Relaxed structures: VAlO3

Films of VAlO3 were cut with (001), (010), (100) or (110) faces. Each has the bulk's composition, and bare surfaces. Indices refer to the conventional cell of the ordered crystal (P21/m). The in-plane lattice was held at the bulk's, and all atoms relaxed.

The (001) surface of VAlO3 (P21/m), 14.0 Å film, spin-polarized, not the ground state, relaxed in HSE06:
20
Lattice="5.0185 0 0 0 3.1229 0 0 0 26.3288" pbc="T T F"
O 0.595 0.781 6.679
Al 0.643 2.342 7.36
O 1.936 2.342 8.659
O 4.429 2.342 8.732
V 3.173 0.781 9.103
V 0.674 2.342 10.303
O 1.893 0.781 10.648
O 4.384 0.781 10.768
Al 3.121 0.781 12.082
O 2.618 2.342 12.741
O 4.345 0.781 13.588
Al 3.842 2.342 14.247
O 2.579 2.342 15.56
O 0.052 2.342 15.681
V 1.27 0.781 16.026
V 3.79 2.342 17.226
O 2.534 0.781 17.596
O 0.009 0.781 17.67
Al 1.302 0.781 18.969
O 1.35 2.342 19.65

The (001) surface of VAlO3 (P21/m), 14.0 Å film, spin-polarized, not the ground state, relaxed in PBEsol:
20
Lattice="5.0165 0 0 0 3.0508 0 0 0 26.3288" pbc="T T F"
O 0.478 0.763 6.527
Al 0.509 2.288 7.26
O 1.788 2.288 8.603
O 4.282 2.288 8.65
V 3.03 0.763 9.119
V 0.533 2.288 10.209
O 1.778 0.763 10.664
O 4.254 0.763 10.725
Al 3.031 0.763 12.106
O 2.55 2.288 12.829
O 4.41 0.763 13.499
Al 3.929 2.288 14.223
O 2.707 2.288 15.604
O 0.166 2.288 15.665
V 1.41 0.763 16.12
V 3.93 2.288 17.21
O 0.156 0.763 17.726
O 2.678 0.763 17.679
Al 1.435 0.763 19.069
O 1.466 2.288 19.802

The (001) surface of VAlO3 (P21/m), 14.0 Å film, spin-polarized, not the ground state, relaxed in r2SCAN:
20
Lattice="5.03 0 0 0 3.121 0 0 0 26.3288" pbc="T T F"
O 0.582 0.78 6.673
Al 0.637 2.341 7.357
O 1.934 2.341 8.651
O 4.437 2.341 8.733
V 3.177 0.78 9.101
V 0.671 2.341 10.307
O 1.893 0.78 10.649
O 4.384 0.78 10.774
Al 3.119 0.78 12.085
O 2.615 2.341 12.748
O 4.364 0.78 13.581
Al 3.86 2.341 14.244
O 2.595 2.341 15.555
O 0.056 2.341 15.68
V 1.278 0.78 16.022
V 3.802 2.341 17.228
O 2.542 0.78 17.595
O 0.015 0.78 17.677
Al 1.312 0.78 18.972
O 1.367 2.341 19.656

The (010) surface of VAlO3 (P21/m), 12.2 Å film, spin-polarized, not the ground state, relaxed in HSE06:
40
Lattice="7.1141 -0.1177 0 -1.1555 4.8845 0 0 0 23.6781" pbc="T T F"
O 1.929 2.018 6.059
O 5.272 4.588 6.293
V 3.418 1.017 6.528
Al 0.725 0.775 6.555
O 0.961 4.546 6.73
O 3.767 2.429 7.818
Al 4.617 4.002 7.78
O 4.249 -0.009 8.003
O 0.362 1.668 8.036
V 1.73 3.212 7.956
O 5.55 4.128 9.267
Al 0.843 0.752 9.509
V 3.751 1.204 9.541
O 1.183 4.558 9.608
O 2.06 2.157 9.652
O 4.525 0.107 11.026
O 4.005 2.586 11.042
Al 4.995 4.159 11.012
O 0.119 0.948 11.112
V 2.096 3.445 11.093
V 3.862 1.322 12.585
O 1.954 2.181 12.636
O 5.839 3.819 12.566
Al 0.964 0.608 12.666
O 1.434 4.659 12.652
O 3.898 2.61 14.026
O 4.775 0.209 14.071
V 2.208 3.562 14.137
Al 5.116 4.015 14.169
O 0.408 0.638 14.411
O 5.596 3.099 15.643
V 4.228 1.555 15.722
O 1.71 4.776 15.675
Al 1.342 0.765 15.898
O 2.192 2.338 15.86
O 4.998 0.221 16.948
Al 5.234 3.992 17.123
V 2.54 3.749 17.15
O 0.687 0.179 17.385
O 4.03 2.749 17.619

The (010) surface of VAlO3 (P21/m), 12.2 Å film, spin-polarized, not the ground state, relaxed in r2SCAN:
40
Lattice="7.0954 -0.102 0 -1.1414 4.8992 0 0 0 23.6781" pbc="T T F"
O 5.15 4.748 6.33
O 1.876 2.17 6.358
Al 0.566 0.935 6.683
V 3.385 1.031 6.654
O 0.783 4.688 6.88
O 4.167 2.279 7.847
Al 4.593 3.983 7.794
V 1.473 3.317 8.024
O 2.981 4.709 8.033
O 0.125 1.772 8.162
O 5.52 4.216 9.284
V 3.761 1.19 9.527
Al 0.763 0.83 9.554
O 2.055 2.214 9.563
O 1.103 4.622 9.698
O 4.503 0.103 11.018
O 3.985 2.592 11.042
Al 4.987 4.171 11.011
V 2.087 3.463 11.088
O 0.073 1.007 11.165
O 5.882 3.79 12.513
V 3.867 1.335 12.59
O 1.969 2.206 12.636
Al 0.967 0.626 12.667
O 1.451 4.694 12.66
O 4.851 0.176 13.98
O 3.899 2.584 14.115
Al 5.191 3.967 14.125
V 2.193 3.607 14.151
O 0.434 0.581 14.395
O 5.829 3.025 15.516
O 2.973 0.088 15.645
V 4.481 1.48 15.654
O 1.787 2.518 15.831
Al 1.361 0.814 15.884
O 5.171 0.11 16.798
V 2.569 3.767 17.024
Al 5.388 3.862 16.995
O 0.804 0.049 17.348
O 4.078 2.627 17.32

The (110) surface of VAlO3 (P21/m), 10.4 Å film, spin-polarized, not the ground state, relaxed in HSE06:
40
Lattice="7.114 -0.1 0 -1.1555 5.797 0 0 0 23.1033" pbc="T T F"
O 0.231 1.55 6.602
O 4.475 1.32 6.972
O 2.038 3.806 7.102
Al 6.083 0.592 7.316
O 4.216 4.811 7.45
V 3.752 2.966 7.613
V 2.292 5.613 7.696
Al 1.061 2.489 7.753
O 2.439 1.546 8.435
O 6.459 0.647 9.064
O 0.224 3.283 9.107
O 4.492 3.025 9.434
O 2.27 5.256 9.602
Al 6.064 2.162 9.976
V 4.237 5.053 10.016
V 3.176 1.532 10.339
Al 1.001 4.038 10.55
O 4.965 1.028 10.845
O 2.367 3.142 11.208
O -0.363 2.851 11.502
O 0.25 5.227 11.602
O 4.633 4.837 11.895
O 3.191 1.153 12.259
Al 6 3.94 12.553
V 4.98 0.649 12.764
Al 2.092 0.019 13.127
V 2.763 2.926 13.088
O 4.73 2.722 13.502
O 2.509 4.953 13.669
O 1.697 1.534 14.039
O -0.338 4.795 13.996
O 5.717 0.635 14.668
Al 5.94 5.489 15.35
V 4.708 2.365 15.407
V 3.248 5.012 15.49
O 2.784 3.167 15.654
Al 2.073 1.589 15.787
O 4.963 4.172 16.001
O 3.681 0.861 16.131
O 0.811 0.731 16.501

The (110) surface of VAlO3 (P21/m), 10.4 Å film, spin-polarized, not the ground state, relaxed in PBEsol:
40
Lattice="7.1443 0.0001 0 -1.0788 5.7714 0 0 0 23.1033" pbc="T T F"
O 0.432 1.586 6.646
O 4.7 1.553 7.044
O 4.478 4.885 7.085
Al 6.286 0.695 7.292
O 2.25 3.963 7.253
V 3.959 3.176 7.651
V 3.733 0.012 7.804
Al 1.243 2.593 7.752
O 2.624 1.657 8.45
O 6.459 0.658 9.091
O 0.317 3.282 9.095
O 4.644 3.206 9.457
O 2.341 5.366 9.71
Al 6.228 2.24 9.98
V 4.258 5.156 10.144
V 3.368 1.655 10.277
Al 1.038 4.083 10.555
O 5.088 1.208 10.965
O 2.492 3.203 11.12
O -0.193 2.841 11.487
O 0.193 5.222 11.616
O 4.652 4.861 11.984
O 3.136 1.085 12.138
Al 6.107 3.981 12.548
V 4.855 0.637 12.826
V 2.887 2.908 12.959
Al 1.996 0.052 13.123
O 4.804 2.698 13.393
O 2.5 4.857 13.647
O 1.765 1.635 14.012
O -0.316 4.782 14.009
O 5.599 0.635 14.654
V 4.491 2.28 15.3
Al 5.901 5.47 15.351
V 3.185 4.888 15.452
Al 1.937 1.597 15.812
O 4.894 4.101 15.85
O 2.667 3.179 16.018
O 3.523 0.739 16.059
O 0.647 0.706 16.457

The (110) surface of VAlO3 (P21/m), 10.4 Å film, spin-polarized, not the ground state, relaxed in r2SCAN:
40
Lattice="7.0954 -0.0866 0 -1.1414 5.8086 0 0 0 23.1033" pbc="T T F"
O 0.233 1.582 6.594
O 4.474 1.333 6.974
O 2.058 3.834 7.097
Al 6.089 0.605 7.314
O 4.258 4.824 7.446
V 3.761 2.984 7.613
Al 1.066 2.52 7.745
V 2.312 5.64 7.712
O 2.426 1.563 8.44
O 6.468 0.666 9.066
O 0.228 3.307 9.104
O 4.49 3.032 9.435
O 2.281 5.272 9.611
Al 6.069 2.178 9.981
V 4.256 5.071 10.011
V 3.175 1.55 10.334
Al 1.009 4.064 10.545
O 4.966 1.043 10.849
O 2.377 3.163 11.206
O -0.34 2.852 11.508
O 0.243 5.245 11.595
O 4.621 4.848 11.898
O 3.174 1.159 12.254
Al 5.988 3.947 12.559
V 4.964 0.652 12.769
Al 2.07 0.024 13.123
V 2.741 2.939 13.092
O 4.717 2.739 13.493
O 2.508 4.978 13.668
O 1.672 1.537 14.038
O -0.326 4.79 13.999
O 5.714 0.639 14.663
V 4.686 2.37 15.391
Al 5.931 5.491 15.358
V 3.237 5.027 15.491
O 2.74 3.187 15.657
Al 2.05 1.597 15.789
O 4.94 4.177 16.007
O 3.666 0.869 16.129
O 0.81 0.707 16.509
